Trigonal Ru3Cu2Ag from first principles

This crystal was modelled from Ru3Ir2Ag (P3m1; itself made from Ir by substitution) by replacing Ir by Cu.

Method
We optimised the atoms and lattice with plane-wave r2SCAN in our DFT code, keeping the symmetry. We then ran the hybrid HSE06 (our DFT code) on the result.

Computing times, on virtual CPUs of a shared AMD EPYC server
Method | k-points | One run
r2SCAN (our DFT code) | 15×15×3 | 87 s on 2 CPUs
r2SCAN+rVV10 (our DFT code) | 15×15×3 | 94 s on 1 CPU
MGGAC (VASP) | 15×15×3 | not given
HSE06 (our DFT code) | 12×12×3 | 1.9 min on 8 CPUs
PBEsol+DMFT (w2dynamics) | 20×20×4 | not given
One run is the wall time to compute the 6-atom cell from scratch, at fixed geometry with those k-points, plus any analysis of its bands, orbitals and charges, which differs between methods. DMFT's k-points and times are for primitive cells, which can have fewer atoms, and one run covers its bands and all the iterations of its loop.

r2SCAN tends to overstate a metal's moments. The plasma energy is the unscreened one, from the bands' slopes on the Fermi surface, which was sampled on a fine grid of its own, and not on the k-mesh. It is not the plasmon's energy, which is shifted by transitions between bands. Among metals that have been measured, Drude fits to optical data mostly come within 10% of such values for simple and noble metals. They are up to about 40% lower for transition metals and their compounds, and lower still for strongly correlated ones. The mean over directions is a root mean square, and can be far from the value in any one direction: here the values in the basal plane and along c differ by a factor of up to 1.5. HSE06 tends to make a metal's bands too wide and its moments too large, so a GGA is often nearer to measurement. The spins were started parallel, and another order may lie lower.

Structure
The crystal is trigonal (P3m1). Its primitive cell in POSCAR format:
Ru3Cu2Ag
1.0
2.6833 0 0
-1.3417 2.3238 0
0 0 13.1873
Ru Ag Cu
3 1 2
Direct
0 0 0.9957
0.6667 0.3333 0.3211
0.6667 0.3333 0.8401
0 0 0.506
0.3333 0.6667 0.1608
0.3333 0.6667 0.6762

Properties
Property | Method and value
Formation energy (eV/atom) | r2SCAN gives 0.271
Spin moment per atom (μB) | r2SCAN gives 0.21, HSE06 gives 0.41
Volume per atom (Å³) | r2SCAN gives 13.70
Drude plasma energy (mean over directions), in eV | r2SCAN gives 6.19

It has no band gap in r2SCAN, and the states at the Fermi level are mainly Ru d. It has none in HSE06 either. All-electron LDA (VWN) in the program FLEUR disagrees on the spin moment per atom, giving 0.00 μB. LDA+SOC in the program VASP disagrees on the spin moment per atom, giving 0.00 μB. Dynamical mean-field theory (PBEsol+DMFT in w2dynamics; U = 4.7 eV and J = 0.62 eV on Ru d) describes the paramagnet at 600 K. Such results depend on U and J. The paramagnet is a Fermi liquid. It has a mass enhancement of 1.3 and no large unscreened d moment.

Stability
At 0 K, PBEsol in our DFT code finds no imaginary vibration at the zone centre. In r2SCAN it is unstable against its elements.